Trigonal B3Al3N5P from first principles

This crystal was built from Ga3Al3N5P (P3m1; itself made from GaN by substitution) by replacing Ga by B.

PBE: plane-wave DFT (Quantum ESPRESSO), gave the structure
PET-OMat-S: machine-learned potential, relaxed for itself
r2SCAN: meta-GGA DFT (VASP), at the PBE geometry

Computing times, on virtual CPUs of a shared server
Method | k-points | One run
PBE (Quantum ESPRESSO) | 10×10×2 | 51 s on 6 CPUs
r2SCAN (VASP) | 10×10×2 | not given
PET-OMat-S | n/a | under 1 s on 1 CPU
One run is the wall time to compute the 12-atom cell from scratch, at fixed geometry with those k-points, plus any analysis of its bands, orbitals and charges, which differs between methods.

A machine-learned potential finds that this structure, once disturbed, distorts and gains at least 196 meV per atom. The formation energy's elemental references include orthorhombic P.

data_B3Al3N5P
_symmetry_space_group_name_H-M 'P3m1'
_symmetry_Int_Tables_number 156
_cell_length_a 2.972
_cell_length_b 2.972
_cell_length_c 14.734
_cell_angle_alpha 90
_cell_angle_beta 90
_cell_angle_gamma 120
loop_
_atom_site_label
_atom_site_fract_x
_atom_site_fract_y
_atom_site_fract_z
N1 0 0 0.2907
N2 0.3333 0.6667 0.1496
N3 0 0 0.6038
N4 0.3333 0.6667 0.4303
N5 0.3333 0.6667 0.779
Al1 0 0 0.476
Al2 0.3333 0.6667 0.6512
Al3 0 0 0.8268
P1 0 0 0.9884
B1 0 0 0.1856
B2 0.3333 0.6667 0.327
B3 0.3333 0.6667 0.0416

Property | Method and value
Band gap (eV) | PBE gives 0.39, r2SCAN gives 0.59
Formation energy (eV/atom) | PBE gives −0.806, PET-OMat-S gives −0.862
Volume per atom (Å³) | PBE gives 9.40, PET-OMat-S gives 9.34
Bulk modulus (GPa) | PET-OMat-S gives 211

In PBE the gap is indirect; the valence edge is mainly B p and P p; the conduction edge is mainly Al p and B p.

At 0 K, PET-OMat-S finds no imaginary vibration in a supercell of 48 atoms.